Relaxed structures: Pb4S2SeTe

In Pb4S2SeTe, every Pb atom was replaced by Ge, Cd, Sn or Hg. Each began in the structure of Pb4S2SeTe, and the atoms and the lattice relaxed within its symmetry.

Pb4S2SeTe (Pmmm), unstable to distortion according to a learned potential, relaxed in LDA (CP2K):
{"group": "Pmmm", "cell": {"a": 4.246, "b": 6.023, "c": 8.497}, "sites": [["Pb", "1f", 0.5, 0.5, 0], ["Pb", "1h", 0.5, 0.5, 0.5], ["Pb", "2q", 0, 0, 0.2374], ["S", "2r", 0, 0.5, 0.2483], ["Se", "1b", 0.5, 0, 0], ["Te", "1d", 0.5, 0, 0.5]]}

Ge4S2SeTe (Pmmm), unstable to distortion according to a learned potential, relaxed in PBEsol (VASP):
{"group": "Pmmm", "cell": {"a": 3.929, "b": 5.572, "c": 7.848}, "sites": [["Ge", "1f", 0.5, 0.5, 0], ["Ge", "1h", 0.5, 0.5, 0.5], ["Ge", "2q", 0, 0, 0.2376], ["S", "2r", 0, 0.5, 0.2486], ["Se", "1b", 0.5, 0, 0], ["Te", "1d", 0.5, 0, 0.5]]}

Ge4S2SeTe (Pmmm), unstable to distortion according to a learned potential, relaxed in LDA (CP2K):
{"group": "Pmmm", "cell": {"a": 3.901, "b": 5.528, "c": 7.792}, "sites": [["Ge", "1f", 0.5, 0.5, 0], ["Ge", "1h", 0.5, 0.5, 0.5], ["Ge", "2q", 0, 0, 0.2371], ["S", "2r", 0, 0.5, 0.2485], ["Se", "1b", 0.5, 0, 0], ["Te", "1d", 0.5, 0, 0.5]]}

Cd4S2SeTe (Pmmm), unstable to distortion according to a learned potential, relaxed in PBEsol (VASP):
{"group": "Pmmm", "cell": {"a": 3.959, "b": 5.654, "c": 7.998}, "sites": [["Cd", "1f", 0.5, 0.5, 0], ["Cd", "1h", 0.5, 0.5, 0.5], ["Cd", "2q", 0, 0, 0.2347], ["S", "2r", 0, 0.5, 0.2433], ["Se", "1b", 0.5, 0, 0], ["Te", "1d", 0.5, 0, 0.5]]}

Cd4S2SeTe (Pmmm), unstable to distortion according to a learned potential, relaxed in LDA (CP2K):
{"group": "Pmmm", "cell": {"a": 3.939, "b": 5.619, "c": 7.943}, "sites": [["Cd", "1f", 0.5, 0.5, 0], ["Cd", "1h", 0.5, 0.5, 0.5], ["Cd", "2q", 0, 0, 0.2346], ["S", "2r", 0, 0.5, 0.2435], ["Se", "1b", 0.5, 0, 0], ["Te", "1d", 0.5, 0, 0.5]]}

Sn4S2SeTe (Pmmm), unstable to distortion according to a learned potential, relaxed in LDA (CP2K):
{"group": "Pmmm", "cell": {"a": 4.173, "b": 5.914, "c": 8.331}, "sites": [["S", "2r", 0, 0.5, 0.2489], ["Se", "1b", 0.5, 0, 0], ["Sn", "1f", 0.5, 0.5, 0], ["Sn", "1h", 0.5, 0.5, 0.5], ["Sn", "2q", 0, 0, 0.2373], ["Te", "1d", 0.5, 0, 0.5]]}

Hg4S2SeTe (Pmmm), unstable to distortion according to a learned potential, relaxed in PBEsol (VASP):
{"group": "Pmmm", "cell": {"a": 3.999, "b": 5.715, "c": 8.003}, "sites": [["Hg", "1f", 0.5, 0.5, 0], ["Hg", "1h", 0.5, 0.5, 0.5], ["Hg", "2q", 0, 0, 0.2373], ["S", "2r", 0, 0.5, 0.2405], ["Se", "1b", 0.5, 0, 0], ["Te", "1d", 0.5, 0, 0.5]]}

Hg4S2SeTe (Pmmm), unstable to distortion according to a learned potential, relaxed in LDA (CP2K):
{"group": "Pmmm", "cell": {"a": 3.973, "b": 5.656, "c": 7.95}, "sites": [["Hg", "1f", 0.5, 0.5, 0], ["Hg", "1h", 0.5, 0.5, 0.5], ["Hg", "2q", 0, 0, 0.2365], ["S", "2r", 0, 0.5, 0.2403], ["Se", "1b", 0.5, 0, 0], ["Te", "1d", 0.5, 0, 0.5]]}

Sn4S2SeTe (Pmmm), held on the lattice of Pb4S2SeTe, relaxed in r2SCAN (VASP):
{"group": "Pmmm", "cell": {"a": 4.363, "b": 6.211, "c": 8.728}, "sites": [["S", "2r", 0, 0.5, 0.2472], ["Se", "1b", 0.5, 0, 0], ["Sn", "1f", 0.5, 0.5, 0], ["Sn", "1h", 0.5, 0.5, 0.5], ["Sn", "2q", 0, 0, 0.2375], ["Te", "1d", 0.5, 0, 0.5]]}

Sn4S2SeTe (Pmmm), held on the lattice of Pb4S2SeTe, relaxed in PBEsol (VASP):
{"group": "Pmmm", "cell": {"a": 4.304, "b": 6.13, "c": 8.612}, "sites": [["S", "2r", 0, 0.5, 0.2479], ["Se", "1b", 0.5, 0, 0], ["Sn", "1f", 0.5, 0.5, 0], ["Sn", "1h", 0.5, 0.5, 0.5], ["Sn", "2q", 0, 0, 0.2373], ["Te", "1d", 0.5, 0, 0.5]]}

Sn4S2SeTe (Pmmm), held on the lattice of Pb4S2SeTe, relaxed in LDA (CP2K):
{"group": "Pmmm", "cell": {"a": 4.239, "b": 6.035, "c": 8.476}, "sites": [["S", "2r", 0, 0.5, 0.2483], ["Se", "1b", 0.5, 0, 0], ["Sn", "1f", 0.5, 0.5, 0], ["Sn", "1h", 0.5, 0.5, 0.5], ["Sn", "2q", 0, 0, 0.2373], ["Te", "1d", 0.5, 0, 0.5]]}
